Computed properties of Pb2GeSi7 (R3m)

Pb2GeSi7 was built from Sn2GeSi7 (R3m; itself made from Si by substitution) by replacing Sn by Pb.

r2SCAN: meta-GGA DFT (our DFT code), gave the structure
PBEsol: plane-wave DFT (our DFT code), relaxed for itself

Computing times, on virtual CPUs of a shared AMD EPYC server
Method | k-points | One run
r2SCAN (our DFT code) | 9×9×9 | 2.3 min on 1 CPU
PBEsol (our DFT code) | 9×9×9 | 85 s on 1 CPU
r2SCAN+rVV10 (VASP) | 9×9×9 | not given
SCAN+rVV10 (VASP) | 9×9×9 | not given
HSE06 (our DFT code) | 9×9×9 | 2.9 min on 16 CPUs
HSE12s+SOC (our DFT code) | 5×5×5 | 2.9 min on 12 CPUs
One run is the wall time to compute the 10-atom cell from scratch, at fixed geometry with those k-points, plus any analysis of its bands, orbitals and charges, which differs between methods.

For the thermal conductivity, force constants were fitted to randomly displaced supercells, with k-meshes of their own, for the phonons' Boltzmann equation with three-phonon, four-phonon and isotope scattering. The crystal is perfect, ordered and at its 0 K volume, and conduction and scattering by electrons are left out. With r2SCAN or PBEsol, half of about 90 measured crystals came within a fifth and nine in ten within a factor of 2, not counting the softest and most anharmonic, for which no value is given. Where a gap was too narrow for Born charges, long-range dipole forces are left out, which in tests changed a value by up to about 10%. A random alloy can conduct several times less than an ordered one, and tens of times less if its masses differ widely. A learned potential lacks long-range dipole forces, and is typically 10 to 25% from DFT.

Property | Method and value
Formation energy (eV/atom) | r2SCAN gives 0.261, PBEsol gives 0.272
Volume per atom (Å³) | r2SCAN gives 23.85, PBEsol gives 23.63
Mean lattice thermal conductivity at 300 K (W/(m K)) | r2SCAN gives 27.4, PBEsol gives 16.0
Bulk modulus (GPa) | PBEsol gives 66

It has no band gap in r2SCAN, and the states at the Fermi level are mainly Si p and Si s. With a new fit of force constants to other supercells, with denser k-meshes, and a denser mesh of phonons, r2SCAN gives a mean lattice thermal conductivity at 300 K of 29.7 W/(m K). In VASP, PBEsol gives a mean lattice thermal conductivity at 300 K of 17.9 W/(m K) (while in our DFT code it gives 16.0 W/(m K)).

At 0 K, r2SCAN finds no imaginary vibration at the zone centre. In r2SCAN it is unstable against its elements.

The crystal is trigonal (R3m). Its primitive cell in extended XYZ format, in Å:
10
Lattice="2.0296 3.5153 0 -2.0296 3.5153 0 0 -2.3436 16.7168" pbc="T T T"
Si 0 4.687 14.07
Si 0 0 14.769
Si 0 2.344 10.995
Si 0 4.687 11.706
Si 0 2.344 8.657
Si 0 0 4.933
Si 0 4.687 1.783
Ge 0 4.687 4.177
Pb 0 0 7.593
Pb 0 2.344 0.72